Relaxed structures: W2Mo2STe7

One point defect at a time was put into W2Mo2STe7: Te vacancy (site 3 of 7); Te vacancy (site 5 of 7); Te vacancy (site 6 of 7). The perfect cell has 36 atoms. Its lattice was held, and the atoms relaxed.

W2Mo2STe7 (P3m1), relaxed in r2SCAN+rVV10:
{"group": "P3m1", "cell": {"a": 3.487, "c": 28.013}, "sites": [["Mo", "1b", "1/3", "2/3", 0.3819], ["Mo", "1b", "1/3", "2/3", 0.8715], ["S", "1b", "1/3", "2/3", 0.5638], ["Te", "1b", "1/3", "2/3", 0.0618], ["Te", "1b", "1/3", "2/3", 0.1917], ["Te", "1b", "1/3", "2/3", 0.6806], ["Te", "1c", "2/3", "1/3", 0.3172], ["Te", "1c", "2/3", "1/3", 0.4468], ["Te", "1c", "2/3", "1/3", 0.8068], ["Te", "1c", "2/3", "1/3", 0.9364], ["W", "1c", "2/3", "1/3", 0.1267], ["W", "1c", "2/3", "1/3", 0.6148]]}

A neutral Te vacancy (site 3 of 7) in W2Mo2STe7 (P3m1), 36-atom cell, relaxed in r2SCAN+rVV10:
{"group": "P31m", "cell": {"a": 6.04, "c": 28.013}, "sites": [["Mo", "3c", 0, 0.3333, 0.3824], ["Mo", "3c", 0, 0.3625, 0.8715], ["S", "3c", 0, 0.3337, 0.5636], ["Te", "1a", 0, 0, 0.3177], ["Te", "1a", 0, 0, 0.4472], ["Te", "1a", 0, 0, 0.9279], ["Te", "2b", "1/3", "2/3", 0.3177], ["Te", "2b", "1/3", "2/3", 0.4472], ["Te", "2b", "1/3", "2/3", 0.8043], ["Te", "2b", "1/3", "2/3", 0.9387], ["Te", "3c", 0, 0.3321, 0.6804], ["Te", "3c", 0, 0.3325, 0.0626], ["Te", "3c", 0, 0.3337, 0.1926], ["W", "1a", 0, 0, 0.1277], ["W", "1a", 0, 0, 0.6143], ["W", "2b", "1/3", "2/3", 0.1275], ["W", "2b", "1/3", "2/3", 0.6147]]}

A neutral Te vacancy (site 3 of 7) in W2Mo2STe7 (P3m1), 36-atom cell, relaxed in rVV10:
{"group": "P31m", "cell": {"a": 6.137, "c": 28.093}, "sites": [["Mo", "3c", 0, 0.3333, 0.3828], ["Mo", "3c", 0, 0.3787, 0.8719], ["S", "3c", 0, 0.3337, 0.5626], ["Te", "1a", 0, 0, 0.3172], ["Te", "1a", 0, 0, 0.4485], ["Te", "1a", 0, 0, 0.9241], ["Te", "2b", "1/3", "2/3", 0.3172], ["Te", "2b", "1/3", "2/3", 0.4485], ["Te", "2b", "1/3", "2/3", 0.8028], ["Te", "2b", "1/3", "2/3", 0.9416], ["Te", "3c", 0, 0.3319, 0.6807], ["Te", "3c", 0, 0.3319, 0.0617], ["Te", "3c", 0, 0.3338, 0.1936], ["W", "1a", 0, 0, 0.1279], ["W", "1a", 0, 0, 0.6134], ["W", "2b", "1/3", "2/3", 0.1275], ["W", "2b", "1/3", "2/3", 0.6141]]}

A neutral Te vacancy (site 5 of 7) in W2Mo2STe7 (P3m1), 36-atom cell, spin-polarized, relaxed in r2SCAN+rVV10:
{"group": "P31m", "cell": {"a": 6.04, "c": 28.013}, "sites": [["Mo", "3c", 0, 0.3332, 0.8696], ["Mo", "3c", 0, 0.4324, 0.3802], ["S", "3c", 0, 0.3326, 0.5647], ["Te", "1a", 0, 0, 0.3804], ["Te", "1a", 0, 0, 0.8049], ["Te", "1a", 0, 0, 0.9344], ["Te", "2b", "1/3", "2/3", 0.3078], ["Te", "2b", "1/3", "2/3", 0.4526], ["Te", "2b", "1/3", "2/3", 0.8049], ["Te", "2b", "1/3", "2/3", 0.9344], ["Te", "3c", 0, 0.3318, 0.187], ["Te", "3c", 0, 0.3333, 0.6814], ["Te", "3c", 0, 0.334, 0.0571], ["W", "1a", 0, 0, 0.1216], ["W", "1a", 0, 0, 0.6157], ["W", "2b", "1/3", "2/3", 0.1222], ["W", "2b", "1/3", "2/3", 0.6157]]}

A neutral Te vacancy (site 5 of 7) in W2Mo2STe7 (P3m1), 36-atom cell, spin-polarized, relaxed in rVV10:
{"group": "P31m", "cell": {"a": 6.137, "c": 28.093}, "sites": [["Mo", "3c", 0, 0.3332, 0.8694], ["Mo", "3c", 0, 0.4324, 0.3805], ["S", "3c", 0, 0.3324, 0.5634], ["Te", "1a", 0, 0, 0.3808], ["Te", "1a", 0, 0, 0.8039], ["Te", "1a", 0, 0, 0.9351], ["Te", "2b", "1/3", "2/3", 0.3073], ["Te", "2b", "1/3", "2/3", 0.4539], ["Te", "2b", "1/3", "2/3", 0.8039], ["Te", "2b", "1/3", "2/3", 0.9351], ["Te", "3c", 0, 0.3315, 0.1885], ["Te", "3c", 0, 0.3332, 0.6815], ["Te", "3c", 0, 0.3341, 0.0567], ["W", "1a", 0, 0, 0.1221], ["W", "1a", 0, 0, 0.6146], ["W", "2b", "1/3", "2/3", 0.1227], ["W", "2b", "1/3", "2/3", 0.6148]]}

A neutral Te vacancy (site 6 of 7) in W2Mo2STe7 (P3m1), 36-atom cell, spin-polarized, relaxed in r2SCAN+rVV10:
{"group": "P31m", "cell": {"a": 6.04, "c": 28.013}, "sites": [["Mo", "3c", 0, 0.3332, 0.8733], ["Mo", "3c", 0, 0.4324, 0.3839], ["S", "3c", 0, 0.3326, 0.5685], ["Te", "1a", 0, 0, 0.3842], ["Te", "1a", 0, 0, 0.8087], ["Te", "1a", 0, 0, 0.9382], ["Te", "2b", "1/3", "2/3", 0.3116], ["Te", "2b", "1/3", "2/3", 0.4564], ["Te", "2b", "1/3", "2/3", 0.8087], ["Te", "2b", "1/3", "2/3", 0.9381], ["Te", "3c", 0, 0.3318, 0.1907], ["Te", "3c", 0, 0.3333, 0.6851], ["Te", "3c", 0, 0.334, 0.0609], ["W", "1a", 0, 0, 0.1254], ["W", "1a", 0, 0, 0.6194], ["W", "2b", "1/3", "2/3", 0.1259], ["W", "2b", "1/3", "2/3", 0.6194]]}

A neutral Te vacancy (site 6 of 7) in W2Mo2STe7 (P3m1), 36-atom cell, spin-polarized, relaxed in rVV10:
{"group": "P31m", "cell": {"a": 6.137, "c": 28.093}, "sites": [["Mo", "3c", 0, 0.3332, 0.8731], ["Mo", "3c", 0, 0.4324, 0.3843], ["S", "3c", 0, 0.3324, 0.5672], ["Te", "1a", 0, 0, 0.3846], ["Te", "1a", 0, 0, 0.8076], ["Te", "1a", 0, 0, 0.9389], ["Te", "2b", "1/3", "2/3", 0.311], ["Te", "2b", "1/3", "2/3", 0.4577], ["Te", "2b", "1/3", "2/3", 0.8076], ["Te", "2b", "1/3", "2/3", 0.9388], ["Te", "3c", 0, 0.3315, 0.1922], ["Te", "3c", 0, 0.3332, 0.6852], ["Te", "3c", 0, 0.3341, 0.0605], ["W", "1a", 0, 0, 0.1259], ["W", "1a", 0, 0, 0.6184], ["W", "2b", "1/3", "2/3", 0.1265], ["W", "2b", "1/3", "2/3", 0.6186]]}
